BaSrHf2O6 (R3)

BaSrHf2O6 was derived from SrHfO3 (R-3) by replacing 50% of the Sr by Ba in an ordered pattern.

Method
The geometry is from HSE06 (our DFT code, 420 eV cutoff) under symmetry constraints. Values from r2SCAN (our DFT code), the machine-learned potential SevenNet-l3i5 and r2SCAN+D3(BJ)-ATM (our DFT code) follow a separate relaxation.

Computing times, on virtual CPUs of a shared AMD EPYC server
Method | k-points | One run
HSE06 (our DFT code) | 5×5×5 | 1.9 min on 2 CPUs
r2SCAN (our DFT code) | 5×5×5 | 52 s on 1 CPU
r2SCAN+D3(BJ)-ATM (our DFT code) | 5×5×5 | 33 s on 1 CPU
MS0 (VASP) | 5×5×5 | not given
TPSSh (VASP) | 3×3×3 | not given
HSE06+BSE (VASP) | 5×5×5 | not given
SevenNet-l3i5 | n/a | under 1 s on 1 CPU
One run is the wall time to compute the 10-atom cell from scratch, at fixed geometry with those k-points, plus any analysis of its bands, orbitals and charges, which differs between methods. Semilocal runs correct the energies, forces and stresses of TPSSh (VASP) for a coarse k-mesh, and a single run's time leaves them out. The time of a method with +BSE in its name includes its semilocal bands and screening, but not the run whose gap it borrows.

Structure
The crystal is trigonal, R3 (No. 146, hexagonal axes), with a = 5.686 Å, c = 16.555 Å. Its sites are O 9b (0.0466, 0.3208, 0.2636), 9b (0.5806, 0.0134, 0.0734); Ba 3a (0, 0, 0.1260); Sr 3a (0, 0, 0.8641); Hf 3a (0, 0, 0.3425), 3a (0, 0, 0.6563). Ba has 6 O at 2.58 to 2.85 Å; Sr has 6 O at 2.46 to 2.62 Å; Hf has 6 O at 2.05 to 2.15 Å.

Properties
Property | HSE06 | r2SCAN | SevenNet-l3i5 | r2SCAN+D3(BJ)-ATM
Band gap (eV) | 6.08 | 5.11 | n/a | 5.13
Formation energy (eV/atom) | −3.364 | −3.538 | −3.307 | −3.574
Volume per atom (Å³) | 15.45 | 15.43 | 15.75 | 15.32
Mean static permittivity | n/a | n/a | n/a | 12.9
Bulk modulus (GPa) | n/a | n/a | 109 | n/a
Harmonic-mean electron mass (m_e) | n/a | 0.470 | n/a | 0.474

In HSE06 the gap is indirect. Excitons were added by the Bethe-Salpeter equation (HSE06+BSE, in VASP), on PBEsol bands moved rigidly to the gap of HSE06. The equation's k-mesh and limited bands can put its refractive index 5% off, or 10% near the absorption edge. HSE06's gap is often 1 to 3 eV too narrow in a wide-gap crystal, and about 1 eV in a thin film, which puts the excitons too low by as much, and an index up to 15% too high. In HSE06+BSE, the mean refractive index at 589 nm is 2.03.

Stability
At 0 K, HSE06 finds no imaginary vibration at the zone centre.